Computed properties of Hf4PtGa (I422)

This crystal was modelled from Zr4PtGa (I422) by replacing Zr by Hf.

Structure relaxed by r2SCAN in the program VASP. Also run on that structure: the hybrid HSE06 (VASP). Relaxed separately: the machine-learned potential PET-OMAD-S.

Computing times, on virtual CPUs of a shared AMD EPYC server
Method | k-points | One run
r2SCAN (VASP) | 8×8×8 | not given
r2SCAN (GPAW) | 8×8×8 | 4.1 min on 8 CPUs
rSCAN (VASP) | 8×8×8 | not given
MS-B86bl (VASP) | 8×8×8 | not given
HSE06 (VASP) | 6×6×6 | not given
PET-OMAD-S | n/a | under 1 s on 1 CPU
One run is the wall time to compute the 6-atom cell from scratch, at fixed geometry with those k-points, plus any analysis of its bands, orbitals and charges, which differs between methods. HSE06 (VASP) takes its exact exchange from every second k-point along each axis.

HSE06 tends to make a metal's bands too wide and its moments too large, so a GGA is often nearer to measurement. The density of states is a broadened average over interpolated bands, and can be 20% or more from the value at the Fermi level itself.

Method | Formation energy (eV/atom) | Volume per atom (Å³) | Bulk modulus (GPa) | Density of states at E_F (states/eV per atom)
r2SCAN | −0.616 | 19.50 | n/a | 0.94
HSE06 | n/a | n/a | n/a | 0.65
PET-OMAD-S | −0.558 | 19.15 | 130 | n/a

It has no band gap in r2SCAN, and the states at the Fermi level are mainly Hf d. It has none in HSE06 either.

At 0 K, PET-OMAD-S finds no imaginary vibration in a supercell of 48 atoms.

The crystal is tetragonal (I422). Its primitive cell in fractional coordinates:
a, b, c = 5.389, 5.389, 5.389 Å; α, β, γ = 104.18°, 104.18°, 120.67°
Ga 0.5 0.5 0
Hf 0.9069 0.4069 0.8138
Hf 0.4069 0.5931 0.5
Hf 0.5931 0.0931 0.1862
Hf 0.0931 0.9069 0.5
Pt 0 0 0